Relaxed structures: SrAuZn2Sn

In SrAuZn2Sn, every Sr atom was replaced by Ca, Ba or La. Each began in the structure of SrAuZn2Sn, and the atoms and the lattice relaxed within its symmetry.

SrAuZn2Sn (I4mm), relaxed in vdW-DF-C09 (SIESTA):
{"group": "I4mm", "cell": {"a": 4.394, "c": 11.432}, "sites": [["Au", "2a", 0, 0, 0.6178], ["Sn", "2a", 0, 0, 0.3784], ["Sr", "2a", 0, 0, 0.0003], ["Zn", "4b", 0, 0.5, 0.2403]]}

CaAuZn2Sn (I4mm), relaxed in PBEsol (our DFT code):
{"group": "I4mm", "cell": {"a": 4.224, "c": 11.74}, "sites": [["Au", "2a", 0, 0, 0.6098], ["Ca", "2a", 0, 0, 0.0085], ["Sn", "2a", 0, 0, 0.3811], ["Zn", "4b", 0, 0.5, 0.2389]]}

CaAuZn2Sn (I4mm), relaxed in vdW-DF-C09 (SIESTA) (doubtful: it relaxed to a cell whose proportions differ from the given one's by over 8%):
{"group": "I4mm", "cell": {"a": 4.093, "c": 12.478}, "sites": [["Au", "2a", 0, 0, 0.6046], ["Ca", "2a", 0, 0, 0.0157], ["Sn", "2a", 0, 0, 0.3837], ["Zn", "4b", 0, 0.5, 0.2366]]}

BaAuZn2Sn (I4mm), relaxed in PBEsol (our DFT code):
{"group": "I4mm", "cell": {"a": 4.598, "c": 11.041}, "sites": [["Au", "2a", 0, 0, 0.626], ["Ba", "2a", 0, 0, 0.9958], ["Sn", "2a", 0, 0, 0.3748], ["Zn", "4b", 0, 0.5, 0.2403]]}

BaAuZn2Sn (I4mm), relaxed in vdW-DF-C09 (SIESTA):
{"group": "I4mm", "cell": {"a": 4.575, "c": 11.182}, "sites": [["Au", "2a", 0, 0, 0.625], ["Ba", "2a", 0, 0, 0.9963], ["Sn", "2a", 0, 0, 0.3748], ["Zn", "4b", 0, 0.5, 0.2405]]}

LaAuZn2Sn (I4mm), relaxed in PBEsol (our DFT code):
{"group": "I4mm", "cell": {"a": 4.401, "c": 11.087}, "sites": [["Au", "2a", 0, 0, 0.6216], ["La", "2a", 0, 0, 0.9965], ["Sn", "2a", 0, 0, 0.3813], ["Zn", "4b", 0, 0.5, 0.2389]]}

LaAuZn2Sn (I4mm), relaxed in vdW-DF-C09 (SIESTA):
{"group": "I4mm", "cell": {"a": 4.373, "c": 11.292}, "sites": [["Au", "2a", 0, 0, 0.6182], ["La", "2a", 0, 0, 0.0026], ["Sn", "2a", 0, 0, 0.3799], ["Zn", "4b", 0, 0.5, 0.2382]]}

LaAuZn2Sn (I4mm), held on the lattice of SrAuZn2Sn, relaxed in r2SCAN (our DFT code):
{"group": "I4mm", "cell": {"a": 4.481, "c": 11.277}, "sites": [["Au", "2a", 0, 0, 0.6223], ["La", "2a", 0, 0, 0.9986], ["Sn", "2a", 0, 0, 0.3811], ["Zn", "4b", 0, 0.5, 0.2376]]}

LaAuZn2Sn (I4mm), held on the lattice of SrAuZn2Sn, relaxed in PBEsol (our DFT code):
{"group": "I4mm", "cell": {"a": 4.446, "c": 11.179}, "sites": [["Au", "2a", 0, 0, 0.6222], ["La", "2a", 0, 0, 0.9969], ["Sn", "2a", 0, 0, 0.3818], ["Zn", "4b", 0, 0.5, 0.2382]]}

LaAuZn2Sn (I4mm), held on the lattice of SrAuZn2Sn, relaxed in vdW-DF-C09 (SIESTA):
{"group": "I4mm", "cell": {"a": 4.394, "c": 11.433}, "sites": [["Au", "2a", 0, 0, 0.6177], ["La", "2a", 0, 0, 0.0037], ["Sn", "2a", 0, 0, 0.3801], ["Zn", "4b", 0, 0.5, 0.2378]]}
